Relaxed structures from a DFT study of As on F's site in AlF3 (R-3c)

They can include metastable forms and reference structures, such as a clean host or a free molecule. Learned potentials proposed many of the starting structures, and made any amorphous part.

A periodic cell (Al38AsF113, charge +3, atomic moments summing to 0.6 μB), relaxed in r2SCAN:
152
Lattice="0 0 -12.4844 7.326 9.8692 4.1615 12.21 -1.4099 -4.1615" pbc="T T T"
F 12.63 -0.021 -15.575
Al 12.137 1.424 -14.6
F 6.329 0.32 -13.532
F 11.203 0.324 -13.531
F 8.761 1.081 -13.539
F 13.604 1.09 -13.515
F 11.773 2.809 -13.518
F 16.119 5.281 -13.493
Al 4.914 -0.001 -12.517
Al 9.745 0.006 -12.517
Al 12.222 4.21 -12.461
F 10.798 -1.064 -11.454
F 10.226 1.377 -11.462
F 8.334 3.113 -11.484
F 3.431 -0.344 -11.405
F 8.342 -0.333 -11.448
F 5.267 1.392 -11.435
F 3.415 3.136 -11.41
F 13.255 3.139 -11.422
F 5.879 3.888 -11.417
F 10.784 3.869 -11.444
F 15.673 3.967 -11.37
F 12.658 5.626 -11.443
F 15.671 7.334 -11.421
F 18.121 8.087 -11.425
Al 4.873 2.822 -10.42
Al 9.766 2.768 -10.442
Al 12.23 7.027 -10.397
Al 17.086 7.018 -10.397
Al 12.073 -1.364 -10.297
Al 14.657 2.955 -10.286
F 6.871 -0.02 -9.361
F 11.802 0.058 -9.371
F 3.758 1.679 -9.392
F 8.748 1.692 -9.412
F 13.65 1.779 -9.35
F 11.19 2.486 -9.356
F 9.274 4.149 -9.411
F 11.195 5.902 -9.429
F 8.774 6.674 -9.354
F 16.695 8.434 -9.353
F 6.251 2.426 -9.341
F 4.412 4.172 -9.305
F 14.155 4.298 -9.295
F 6.32 5.937 -9.349
F 16.096 5.967 -9.315
F 13.641 6.738 -9.323
F 11.755 8.427 -9.33
Al 9.771 5.494 -8.414
Al 7.345 1.38 -8.35
Al 12.211 1.462 -8.286
Al 4.895 5.619 -8.294
Al 14.644 5.677 -8.265
Al 2.474 1.806 -8.23
F 1.113 0.979 -7.371
F 8.328 0.302 -7.298
F 13.209 0.339 -7.286
F 3.485 0.497 -7.29
F 5.913 1.042 -7.266
F 10.775 1.073 -7.28
F 7.77 2.781 -7.317
F 12.68 2.831 -7.257
F 5.894 4.517 -7.291
F 10.784 4.484 -7.325
F 8.36 5.273 -7.291
F 10.316 6.88 -7.349
F 13.198 8.794 -7.266
F 3.003 2.975 -7.156
F 15.629 4.567 -7.233
F 13.201 5.345 -7.232
F 5.353 7.021 -7.247
F 15.089 7.067 -7.246
F 8.343 8.807 -7.21
Al 9.824 8.259 -6.541
Al 7.331 4.16 -6.286
Al 9.755 -0.009 -6.247
Al 12.209 4.22 -6.239
Al 14.668 8.48 -6.245
Al 5.01 0.035 -6.137
F 6.374 -0.369 -5.165
F 11.19 -0.327 -5.199
F 4.467 1.44 -5.201
F 9.313 1.405 -5.228
F 14.201 1.402 -5.183
F 6.306 3.147 -5.203
F 11.184 3.175 -5.194
F 8.745 3.89 -5.218
F 13.616 3.913 -5.157
F 6.89 5.59 -5.247
F 11.759 5.679 -5.226
F 13.622 7.41 -5.192
F 18.494 7.362 -5.183
F 8.8 7.465 -5.166
F 6.337 8.079 -5.187
F 16.073 8.115 -5.174
F 11.075 8.181 -5.164
F 3.872 3.973 -5.101
F 16.635 5.623 -5.149
Al 12.174 -1.392 -4.181
Al 9.736 2.799 -4.19
Al 7.145 6.898 -4.164
Al 4.889 2.85 -4.117
Al 14.619 2.81 -4.136
Al 12.331 6.942 -4.122
Al 17.051 7.026 -4.106
As 9.651 8.744 -3.621
F 8.351 6.051 -3.155
F 10.801 6.635 -3.172
F 7.672 8.454 -3.15
F 2.817 0.005 -3.147
F 7.772 -0.021 -3.103
F 5.886 1.731 -3.127
F 10.73 1.726 -3.145
F 3.452 2.472 -3.101
F 8.311 2.486 -3.139
F 13.182 2.471 -3.111
F 5.324 4.241 -3.075
F 10.158 4.214 -3.131
F 15.077 4.201 -3.082
F 13.239 5.924 -3.062
F 5.829 6.707 -3.064
F 15.631 6.701 -3.078
F 17.524 8.449 -3.116
F 12.494 8.468 -3.134
Al 2.423 1.417 -2.07
Al 7.324 1.408 -2.094
Al 4.824 5.608 -2.007
Al 9.766 5.556 -2.042
Al 14.688 5.596 -2.015
F 8.737 9.485 -1.151
F 8.717 4.563 -1.05
F 9.392 7.062 -1.101
F 11.161 8.865 -1.089
F 1.427 0.325 -1.017
F 3.854 1.034 -1.036
F 6.876 2.808 -1.043
F 3.845 4.526 -1.002
F 13.66 4.528 -1.007
F 6.29 5.301 -1.007
F 11.209 5.283 -1.042
F 14.235 7.023 -1.008
F 16.103 8.771 -1.025
Al 7.299 4.204 0.013
Al 9.769 8.438 0.037
Al 14.698 8.418 0.045
F 7.75 5.613 1.048
F 10.809 7.39 1.017
F 8.325 8.086 1.013
F 5.883 7.381 1.073
F 13.234 8.113 1.061
Al 7.319 7.012 2.093
F 6.945 8.432 3.151

A periodic cell (Al16AsF47, charge +3, atomic moments summing to 0.6 μB), relaxed in r2SCAN:
64
Lattice="-4.884 -8.4593 0 -9.768 0 0 -4.884 -2.8198 -8.323" pbc="T T T"
F -11.612 -5.766 -7.373
F -14.197 -9.875 -7.303
F -11.194 -8.195 -7.327
F -16.072 -8.124 -7.294
F -13.617 -7.351 -7.259
F -8.742 -7.397 -7.303
F -6.936 -5.634 -7.315
F -8.808 -3.893 -7.289
F -11.234 -3.169 -7.254
F -6.275 -3.194 -7.259
F -9.357 -9.983 -7.08
F -13.621 -3.864 -7.142
Al -12.034 -4.467 -6.386
Al -14.633 -8.477 -6.296
Al -9.781 -8.327 -6.265
Al -7.405 -4.257 -6.284
F -5.848 -4.661 -5.274
F -15.677 -9.602 -5.246
F -8.305 -8.872 -5.184
F -13.225 -8.81 -5.214
F -15.09 -7.124 -5.182
F -10.203 -6.98 -5.226
F -8.348 -5.287 -5.197
F -13.196 -5.245 -5.228
F -10.808 -4.501 -5.152
F -7.648 -2.82 -5.2
As -4.51 -2.818 -5.198
F -10.735 -9.436 -5.136
Al -12.286 -9.841 -4.122
Al -14.667 -5.779 -4.144
Al -9.752 -5.625 -4.112
Al -7.142 -9.636 -4.022
F -4.474 -4.12 -3.33
F -3.85 -1.782 -3.266
F -8.728 -6.751 -3.156
F -11.229 -2.477 -3.158
F -11.821 -8.467 -3.084
F -13.631 -6.702 -3.096
F -11.185 -5.977 -3.105
F -6.316 -5.907 -3.088
F -9.315 -4.227 -3.101
F -6.271 -2.453 -3.149
F -8.801 -1.749 -3.112
F -6.727 -8.338 -3.031
Al -12.187 -7.041 -2.053
Al -9.756 -2.843 -2.062
Al -7.346 -6.981 -2.034
Al -4.927 -2.832 -1.995
F -8.311 -8.154 -1.065
F -5.9 -4.003 -1.119
F -10.767 -3.894 -1.052
F -3.452 -3.174 -1.105
F -13.227 -8.102 -0.98
F -10.771 -7.383 -1.022
F -5.908 -7.28 -0.958
F -12.649 -5.637 -1.042
F -7.887 -5.64 -1.044
F -8.312 -3.127 -1.016
F -10.205 -1.41 -1.042
F -5.322 -1.41 -1.042
Al -4.929 -8.45 -0.083
Al -7.346 -4.302 -0.051
Al -9.758 -8.437 -0.019
Al -12.185 -4.238 -0.026

A periodic cell (Al38AsF113, charge +3, atomic moments summing to 0.6 μB), relaxed in r2SCAN:
152
Lattice="0 0 -12.4844 7.326 9.8692 4.1615 12.21 -1.4099 -4.1615" pbc="T T T"
F 12.603 -0.109 -15.421
Al 12.186 1.552 -14.589
F 8.757 1.056 -13.554
F 6.316 0.332 -13.539
F 11.238 0.406 -13.479
F 13.656 0.972 -13.52
F 11.812 2.846 -13.492
Al 4.898 0.002 -12.505
Al 9.664 0.021 -12.453
Al 12.236 4.267 -12.431
F 10.822 -1.047 -11.479
F 5.283 1.4 -11.453
F 10.195 1.384 -11.453
F 8.34 3.117 -11.492
F 5.897 3.902 -11.465
F 15.632 7.401 -11.458
F 8.294 -0.351 -11.432
F 3.407 -0.344 -11.389
F 13.249 3.164 -11.424
F 10.792 3.872 -11.433
F 15.666 3.963 -11.397
F 12.682 5.659 -11.421
F 18.153 8.083 -11.411
Al 4.902 2.839 -10.45
Al 9.753 2.788 -10.424
Al 17 7.005 -10.449
Al 12.214 7.057 -10.392
Al 14.649 2.947 -10.309
As 0.363 -0.006 -9.358
F 6.856 -0.011 -9.36
F 11.818 0.039 -9.389
F 3.834 1.702 -9.407
F 8.734 1.703 -9.403
F 13.651 1.78 -9.354
F 6.288 2.468 -9.38
F 11.179 2.474 -9.359
F 9.271 4.168 -9.407
F 11.196 5.911 -9.424
F 6.306 5.952 -9.38
F 8.766 6.681 -9.365
F 16.776 8.452 -9.367
F 4.423 4.187 -9.343
F 14.167 4.305 -9.311
F 16.078 5.996 -9.334
F 13.635 6.761 -9.322
F 11.743 8.443 -9.325
Al 9.767 5.518 -8.407
Al 7.306 1.396 -8.344
Al 12.213 1.455 -8.298
Al 4.874 5.623 -8.335
Al 14.624 5.681 -8.266
Al 2.613 1.664 -8.179
F 1.018 1.031 -7.442
F 10.302 6.911 -7.376
F 8.3 0.325 -7.296
F 13.205 0.344 -7.274
F 3.396 0.351 -7.338
F 5.846 1.081 -7.31
F 10.772 1.063 -7.291
F 7.752 2.799 -7.319
F 12.651 2.837 -7.261
F 10.775 4.497 -7.321
F 5.89 4.563 -7.299
F 15.665 4.597 -7.271
F 8.355 5.287 -7.298
F 5.31 7.051 -7.295
F 13.178 8.792 -7.264
F 2.975 2.961 -7.183
F 13.196 5.348 -7.235
F 15.076 7.071 -7.249
F 8.354 8.839 -7.129
Al 9.944 8.216 -6.389
Al 9.725 0.012 -6.268
Al 7.329 4.186 -6.289
Al 4.886 0.015 -6.231
Al 12.197 4.243 -6.229
Al 14.613 8.45 -6.205
Al 19.484 8.463 -6.139
F 6.362 8.046 -5.258
F 6.303 -0.307 -5.206
F 11.176 -0.308 -5.182
F 9.336 1.419 -5.217
F 14.223 1.415 -5.195
F 4.416 1.453 -5.249
F 6.302 3.157 -5.231
F 11.197 3.166 -5.189
F 8.749 3.899 -5.219
F 13.629 3.911 -5.179
F 6.918 5.612 -5.237
F 16.673 5.632 -5.189
F 11.731 5.672 -5.206
F 13.605 7.38 -5.182
F 18.502 7.355 -5.222
F 8.779 7.481 -5.21
F 16.067 8.121 -5.183
F 11.159 8.169 -5.155
F 3.867 3.98 -5.135
Al 4.88 2.843 -4.167
Al 9.745 2.832 -4.183
Al 14.679 2.844 -4.187
Al 7.316 6.9 -4.145
Al 12.219 7.025 -4.111
Al 17.057 7.035 -4.132
F 7.728 8.569 -3.312
F 5.877 1.745 -3.152
F 2.816 0.004 -3.12
F 7.744 0.002 -3.133
F 10.777 1.731 -3.133
F 3.458 2.488 -3.118
F 8.336 2.48 -3.132
F 13.247 2.46 -3.13
F 10.2 4.219 -3.113
F 15.075 4.225 -3.112
F 5.334 4.25 -3.126
F 8.373 5.992 -3.113
F 13.205 5.951 -3.097
F 5.908 6.739 -3.113
F 10.772 6.709 -3.105
F 15.639 6.71 -3.105
F 12.598 8.47 -3.111
F 17.521 8.458 -3.119
Al 2.445 1.432 -2.091
Al 7.302 1.415 -2.116
Al 4.879 5.635 -2.069
Al 14.647 5.633 -2.061
Al 9.809 5.618 -2.044
F 6.894 2.813 -1.066
F 3.888 4.554 -1.051
F 8.771 4.556 -1.053
F 6.332 5.309 -1.057
F 11.17 8.838 -1.052
F 8.749 9.506 -1.104
F 1.425 0.363 -0.978
F 3.848 1.049 -1.028
F 13.655 4.556 -1.018
F 11.227 5.311 -1.008
F 16.087 5.294 -1.038
F 9.348 7.047 -1.043
F 14.211 7.055 -1.037
F 16.075 8.804 -1.043
Al 19.485 8.451 -0.105
Al 7.333 4.214 -0.027
Al 9.773 8.445 0.013
Al 14.618 8.478 -0.019
F 3.448 3.16 1.036
F 7.767 5.612 1.024
F 5.896 7.393 1.049
F 10.79 7.393 1.039
F 8.326 8.11 1.034
F 13.206 8.146 1.053
Al 7.333 6.998 2.058
F 6.933 8.413 3.148

A periodic cell (Al16AsF47, charge +4), relaxed in HSE06:
64
Lattice="-4.884 -8.4593 0 -9.768 0 0 -4.884 -2.8198 -8.323" pbc="T T T"
F -14.224 -9.776 -7.268
F -16.136 -8.065 -7.303
F -8.844 -7.417 -7.288
F -11.688 -5.916 -7.293
F -7.024 -5.621 -7.259
F -8.755 -3.746 -7.261
F -6.216 -3.199 -7.27
F -11.264 -2.941 -7.275
F -9.247 -10.01 -7.156
F -13.595 -7.282 -7.188
F -11.295 -8.207 -7.116
F -13.389 -4.085 -7.037
Al -9.685 -8.551 -6.258
Al -14.801 -8.443 -6.276
Al -7.336 -4.201 -6.228
Al -12.211 -7.01 -5.964
As -12.285 -3.355 -5.921
F -10.989 -4.462 -5.351
F -13.046 -8.493 -5.251
F -15.743 -9.573 -5.214
F -8.286 -8.701 -5.153
F -10.524 -6.962 -5.232
F -8.517 -5.21 -5.23
F -5.882 -4.657 -5.236
F -7.662 -2.727 -5.215
F -10.694 -9.463 -5.098
F -15.144 -7.134 -5.116
F -13.111 -5.749 -5.123
Al -4.936 -5.668 -4.09
Al -9.773 -5.562 -4.053
Al -7.261 -1.421 -4.071
Al -7.268 -9.53 -3.949
F -4.357 -4.152 -3.299
F -8.762 -6.695 -3.169
F -11.277 -2.387 -3.173
F -8.822 -1.659 -3.238
F -3.85 -1.658 -3.199
F -11.823 -8.419 -3.085
F -11.237 -5.93 -3.131
F -6.379 -5.785 -3.063
F -9.425 -4.116 -3.144
F -6.297 -2.477 -3.06
F -6.713 -8.234 -3.019
F -13.737 -6.711 -2.983
Al -4.805 -2.785 -2.134
Al -9.831 -2.695 -2.118
Al -12.235 -7.02 -2.014
Al -7.338 -6.871 -2.047
F -5.795 -3.961 -1.151
F -8.258 -8.037 -1.075
F -3.42 -3.118 -1.106
F -8.329 -2.943 -1.129
F -10.219 -1.276 -1.094
F -10.751 -7.363 -1.042
F -12.624 -5.598 -1.02
F -7.916 -5.511 -1.047
F -10.76 -3.764 -1.022
F -5.246 -1.394 -1.019
F -13.222 -8.106 -0.929
F -5.932 -7.111 -0.927
Al -7.307 -4.067 -0.347
Al -9.66 -8.391 -0.082
Al -4.999 -8.327 -0.104
Al -2.469 -4.162 -0.03

A periodic cell (Al16AsF47, charge +2), relaxed in HSE06:
64
Lattice="-4.884 -8.4593 0 -9.768 0 0 -4.884 -2.8198 -8.323" pbc="T T T"
F -14.196 -9.854 -7.324
F -11.196 -8.15 -7.341
F -16.064 -8.107 -7.286
F -8.745 -7.431 -7.293
F -13.613 -7.348 -7.252
F -11.692 -5.697 -7.317
F -6.967 -5.639 -7.321
F -8.773 -3.862 -7.276
F -6.285 -3.209 -7.29
F -11.182 -3.145 -7.263
F -13.606 -3.827 -7.172
F -9.355 -9.945 -7.133
Al -14.626 -8.47 -6.291
Al -9.815 -8.359 -6.257
Al -12.03 -4.342 -6.319
Al -7.361 -4.249 -6.258
F -15.669 -9.597 -5.276
F -10.821 -9.356 -5.162
F -8.356 -8.923 -5.179
F -13.252 -8.828 -5.207
F -15.062 -7.13 -5.166
F -10.18 -6.968 -5.238
F -8.365 -5.269 -5.194
F -13.245 -5.178 -5.226
F -5.938 -4.74 -5.238
F -7.65 -2.819 -5.202
As -4.142 -2.819 -5.199
F -10.784 -4.502 -5.13
Al -16.911 -9.757 -4.084
Al -12.245 -9.849 -4.147
Al -14.698 -5.74 -4.147
Al -9.742 -5.629 -4.113
F -4.469 -4.15 -3.275
F -8.73 -6.752 -3.151
F -3.837 -1.812 -3.232
F -11.852 -8.46 -3.083
F -6.808 -8.402 -3.086
F -13.627 -6.667 -3.111
F -11.181 -5.995 -3.12
F -6.31 -5.947 -3.062
F -9.311 -4.246 -3.079
F -11.184 -2.495 -3.137
F -6.282 -2.427 -3.114
F -8.774 -1.778 -3.131
Al -12.195 -7.042 -2.062
Al -9.736 -2.841 -2.06
Al -7.345 -7.009 -2.047
Al -4.927 -2.834 -2.023
F -8.315 -8.151 -1.076
F -5.915 -3.957 -1.096
F -3.47 -3.2 -1.095
F -13.236 -8.078 -0.984
F -10.77 -7.404 -1.038
F -5.913 -7.32 -0.988
F -12.618 -5.639 -1.041
F -7.837 -5.637 -1.042
F -10.768 -3.875 -1.041
F -8.311 -3.126 -1.009
F -10.164 -1.404 -1.046
F -5.281 -1.414 -1.035
Al -4.928 -8.442 -0.057
Al -9.737 -8.438 -0.021
Al -7.345 -4.268 -0.033
Al -12.194 -4.237 -0.018

A periodic cell (Al16AsF47), relaxed in HSE06:
64
Lattice="-4.884 -8.4593 0 -9.768 0 0 -4.884 -2.8198 -8.323" pbc="T T T"
Al -9.767 -2.824 -8.298
F -13.561 -4.116 -7.619
F -11.117 -8.159 -7.376
F -14.234 -9.882 -7.262
F -16.048 -8.11 -7.307
F -13.591 -7.428 -7.263
F -8.737 -7.412 -7.32
F -11.68 -5.721 -7.325
F -6.912 -5.652 -7.301
F -8.708 -3.861 -7.285
F -11.185 -3.184 -7.258
F -6.231 -3.233 -7.27
F -9.218 -9.965 -7.144
Al -12.222 -4.359 -6.322
Al -14.656 -8.48 -6.235
Al -9.745 -8.385 -6.231
Al -7.307 -4.25 -6.243
F -10.235 -6.97 -5.254
F -13.208 -5.577 -5.274
F -15.714 -9.527 -5.225
F -10.844 -9.36 -5.228
F -13.261 -8.829 -5.17
F -15.116 -7.13 -5.153
F -8.379 -5.274 -5.237
F -5.963 -4.743 -5.174
F -10.829 -4.574 -5.181
F -7.649 -2.821 -5.204
As -3.866 -2.821 -5.205
F -8.324 -8.522 -5.13
Al -12.191 -9.853 -4.163
Al -14.629 -5.716 -4.173
Al -9.773 -5.622 -4.171
Al -7.339 -9.742 -4.084
F -4.336 -4.138 -3.259
F -11.799 -8.452 -3.103
F -6.795 -8.382 -3.08
F -13.621 -6.691 -3.085
F -8.706 -6.675 -3.143
F -11.165 -5.993 -3.099
F -9.35 -4.221 -3.144
F -11.186 -2.459 -3.148
F -6.232 -2.412 -3.135
F -8.71 -1.783 -3.123
F -6.232 -5.945 -3.028
F -3.794 -1.527 -2.787
Al -12.182 -7.045 -2.07
Al -9.767 -2.819 -2.108
Al -7.304 -7.024 -2.047
Al -4.856 -2.762 -2.046
F -10.772 -3.875 -1.059
F -5.894 -3.917 -1.142
F -8.341 -3.199 -1.058
F -10.235 -1.378 -1.147
F -13.23 -8.072 -1.049
F -8.342 -8.083 -1.024
F -10.774 -7.407 -1.022
F -12.596 -5.641 -1.041
F -7.772 -5.641 -1.041
F -3.462 -3.209 -1.031
F -5.895 -7.366 -0.939
F -5.352 -1.446 -0.936
Al -7.303 -4.259 -0.035
Al -12.181 -4.237 -0.012
Al -9.74 -0.062 -0.037

A periodic cell (Al16AsF47, charge -1, net moment 1 μB), relaxed in HSE06:
64
Lattice="-4.884 -8.4593 0 -9.768 0 0 -4.884 -2.8198 -8.323" pbc="T T T"
Al -9.766 -2.835 -8.303
F -13.575 -4.134 -7.64
F -9.331 -9.793 -7.386
F -14.239 -9.878 -7.267
F -16.063 -8.113 -7.298
F -11.162 -8.118 -7.328
F -13.623 -7.427 -7.284
F -8.751 -7.354 -7.324
F -11.712 -5.703 -7.307
F -6.887 -5.648 -7.294
F -8.692 -3.862 -7.283
F -11.162 -3.198 -7.28
F -6.24 -3.217 -7.274
Al -12.234 -4.333 -6.293
Al -14.657 -8.472 -6.226
Al -9.722 -8.413 -6.248
Al -7.287 -4.248 -6.238
F -15.667 -9.515 -5.201
F -10.834 -9.375 -5.233
F -13.239 -8.826 -5.183
F -8.298 -8.463 -5.156
F -15.11 -7.113 -5.16
F -10.23 -6.987 -5.246
F -13.18 -5.639 -5.248
F -8.354 -5.278 -5.223
F -5.949 -4.727 -5.172
F -10.782 -4.585 -5.205
F -7.655 -2.821 -5.204
As -3.803 -2.819 -5.201
Al -12.172 -9.856 -4.168
Al -14.605 -5.688 -4.157
Al -9.774 -5.63 -4.18
Al -7.352 -9.77 -4.114
F -11.775 -8.456 -3.111
F -6.827 -8.401 -3.098
F -13.637 -6.752 -3.082
F -8.74 -6.678 -3.123
F -11.181 -5.989 -3.108
F -6.277 -5.985 -3.077
F -9.356 -4.226 -3.138
F -11.162 -2.444 -3.126
F -6.241 -2.426 -3.131
F -8.693 -1.782 -3.125
F -4.448 -4.308 -3.019
F -3.808 -1.509 -2.764
Al -12.186 -7.051 -2.076
Al -7.311 -7.039 -2.065
Al -9.766 -2.808 -2.103
Al -4.841 -2.787 -2.068
F -13.206 -8.1 -1.063
F -5.908 -3.877 -1.081
F -8.346 -3.206 -1.065
F -10.224 -1.371 -1.139
F -8.345 -8.076 -1.015
F -10.767 -7.404 -1.035
F -5.907 -7.404 -1.001
F -12.588 -5.641 -1.041
F -7.748 -5.642 -1.041
F -10.766 -3.877 -1.046
F -3.44 -3.182 -1.017
F -5.343 -1.451 -0.944
Al -12.186 -4.231 -0.006
Al -7.311 -4.245 -0.018
Al -9.724 -0.036 -0.014

A periodic cell (Al16AsF47, charge -2), relaxed in HSE06:
64
Lattice="-4.884 -8.4593 0 -9.768 0 0 -4.884 -2.8198 -8.323" pbc="T T T"
Al -9.807 -2.883 -8.302
Al -14.608 -2.844 -8.286
F -13.611 -4.099 -7.532
F -9.314 -9.781 -7.396
F -8.755 -7.342 -7.354
F -14.288 -9.905 -7.263
F -16.072 -8.091 -7.326
F -11.128 -8.091 -7.32
F -13.598 -7.469 -7.304
F -11.757 -5.666 -7.25
F -6.926 -5.634 -7.333
F -6.274 -3.2 -7.26
F -8.724 -3.874 -7.247
F -11.211 -3.2 -7.237
Al -14.673 -8.485 -6.249
Al -9.688 -8.44 -6.234
Al -12.304 -4.301 -6.167
Al -7.304 -4.26 -6.233
F -10.87 -9.359 -5.25
F -15.702 -9.526 -5.229
F -13.268 -8.859 -5.183
F -8.253 -8.405 -5.175
F -15.122 -7.137 -5.189
F -10.215 -6.996 -5.231
F -13.174 -5.736 -5.24
F -8.361 -5.292 -5.204
F -5.962 -4.779 -5.207
F -10.779 -4.585 -5.168
F -7.671 -2.843 -5.187
As -3.872 -2.901 -4.931
Al -12.179 -9.865 -4.169
Al -9.781 -5.641 -4.155
Al -7.378 -9.744 -4.094
Al -14.599 -5.716 -4.148
F -6.355 -6.045 -3.158
F -11.76 -8.474 -3.112
F -6.768 -8.387 -3.086
F -13.652 -6.885 -3.106
F -8.775 -6.695 -3.082
F -11.203 -6.008 -3.103
F -9.352 -4.231 -3.114
F -11.122 -2.392 -3.089
F -6.288 -2.432 -3.117
F -8.692 -1.771 -3.106
F -4.543 -4.617 -2.776
F -3.825 -1.227 -2.726
Al -4.685 -2.806 -2.363
Al -12.208 -7.085 -2.077
Al -9.754 -2.798 -2.079
Al -7.309 -7.045 -2.049
F -12.593 -5.665 -1.051
F -7.684 -5.6 -1.062
F -5.891 -3.78 -1.059
F -3.38 -3.16 -1.136
F -10.207 -1.378 -1.08
F -13.198 -8.135 -1.032
F -10.786 -7.422 -1.032
F -5.888 -7.403 -0.993
F -10.754 -3.888 -1.046
F -8.352 -3.177 -1.033
F -5.302 -1.453 -0.962
F -8.328 -8.022 -0.936
Al -12.21 -4.222 -0.053
Al -7.246 -4.194 -0.02

A periodic cell (Al16AsF47, charge +2), relaxed in DD-RSH-CAM:
64
Lattice="-4.884 -8.4593 0 -9.768 0 0 -4.884 -2.8198 -8.323" pbc="T T T"
F -11.135 -8.06 -7.356
F -14.338 -9.842 -7.335
F -15.998 -7.979 -7.271
F -8.678 -7.558 -7.294
F -11.808 -5.709 -7.323
F -7.102 -5.642 -7.301
F -8.69 -3.737 -7.274
F -11.117 -3.251 -7.259
F -6.207 -3.328 -7.295
F -9.463 -9.937 -7.156
F -13.549 -7.458 -7.248
F -13.531 -3.73 -7.192
Al -14.626 -8.467 -6.283
Al -9.816 -8.375 -6.268
Al -12.041 -4.362 -6.34
Al -7.349 -4.241 -6.251
F -15.749 -9.478 -5.27
F -10.038 -6.98 -5.251
F -10.879 -9.272 -5.179
F -13.314 -8.957 -5.215
F -8.434 -9.046 -5.165
F -14.921 -7.117 -5.155
F -13.318 -5.056 -5.239
F -8.43 -5.141 -5.189
F -5.996 -4.825 -5.225
F -7.507 -2.818 -5.203
As -4.131 -2.82 -5.198
F -10.865 -4.619 -5.133
Al -12.233 -9.857 -4.153
Al -16.924 -9.736 -4.063
Al -4.931 -5.723 -4.137
Al -9.742 -5.632 -4.122
F -8.664 -6.641 -3.158
F -4.577 -4.16 -3.249
F -3.764 -1.908 -3.213
F -11.987 -8.457 -3.102
F -6.924 -8.39 -3.079
F -13.561 -6.539 -3.11
F -11.115 -6.119 -3.133
F -9.455 -4.257 -3.067
F -11.117 -2.388 -3.144
F -6.207 -2.311 -3.109
F -8.691 -1.902 -3.131
F -6.25 -6.039 -3.049
Al -12.191 -7.045 -2.071
Al -9.735 -2.838 -2.062
Al -7.347 -7.003 -2.044
Al -4.922 -2.836 -2.022
F -8.381 -8.044 -1.076
F -5.978 -3.859 -1.097
F -3.532 -3.316 -1.087
F -10.035 -1.386 -1.069
F -13.299 -7.961 -0.994
F -10.835 -7.535 -1.049
F -5.979 -7.42 -0.983
F -12.461 -5.638 -1.041
F -7.734 -5.638 -1.042
F -10.834 -3.743 -1.03
F -8.38 -3.233 -1.004
F -5.152 -1.433 -1.013
Al -4.922 -8.442 -0.059
Al -9.736 -8.44 -0.019
Al -7.347 -4.275 -0.038
Al -12.191 -4.233 -0.01

A periodic cell (Al16AsF47), relaxed in DD-RSH-CAM:
64
Lattice="-4.884 -8.4593 0 -9.768 0 0 -4.884 -2.8198 -8.323" pbc="T T T"
Al -9.765 -2.831 -8.297
F -13.482 -4.015 -7.66
F -11.06 -8.081 -7.389
F -14.364 -9.87 -7.287
F -15.975 -7.982 -7.297
F -8.669 -7.532 -7.32
F -11.77 -5.734 -7.328
F -7.051 -5.649 -7.291
F -8.625 -3.729 -7.285
F -6.157 -3.347 -7.284
F -13.523 -7.527 -7.232
F -11.116 -3.292 -7.239
F -9.316 -9.961 -7.149
Al -12.231 -4.37 -6.34
Al -14.658 -8.49 -6.226
Al -9.744 -8.385 -6.234
Al -7.29 -4.241 -6.242
F -10.124 -6.94 -5.292
F -13.266 -5.517 -5.298
F -15.792 -9.443 -5.241
F -10.883 -9.259 -5.217
F -13.322 -8.97 -5.175
F -8.438 -5.132 -5.23
F -6 -4.843 -5.186
F -10.909 -4.658 -5.164
F -7.493 -2.821 -5.203
As -3.857 -2.824 -5.208
F -8.383 -8.584 -5.106
F -15.006 -7.161 -5.114
Al -12.174 -9.862 -4.164
Al -14.628 -5.716 -4.171
Al -9.775 -5.613 -4.179
Al -7.346 -9.731 -4.065
F -4.433 -4.143 -3.254
F -8.638 -6.576 -3.174
F -11.116 -2.352 -3.167
F -11.935 -8.455 -3.113
F -6.886 -8.369 -3.076
F -13.552 -6.571 -3.086
F -11.091 -6.121 -3.109
F -9.48 -4.234 -3.117
F -6.157 -2.297 -3.122
F -8.626 -1.915 -3.122
F -6.176 -6.022 -3.016
F -3.715 -1.629 -2.746
Al -12.179 -7.047 -2.077
Al -7.313 -7.014 -2.052
Al -9.765 -2.813 -2.108
Al -4.855 -2.776 -2.035
F -5.974 -3.837 -1.154
F -10.118 -1.352 -1.181
F -8.422 -7.997 -1.061
F -13.31 -7.946 -1.065
F -10.85 -3.736 -1.055
F -10.85 -7.546 -1.027
F -12.436 -5.64 -1.042
F -7.693 -5.641 -1.042
F -8.422 -3.285 -1.022
F -3.542 -3.335 -1.016
F -5.974 -7.446 -0.926
F -5.236 -1.471 -0.903
Al -7.313 -4.268 -0.03
Al -12.179 -4.235 -0.006
Al -9.739 -0.048 -0.048
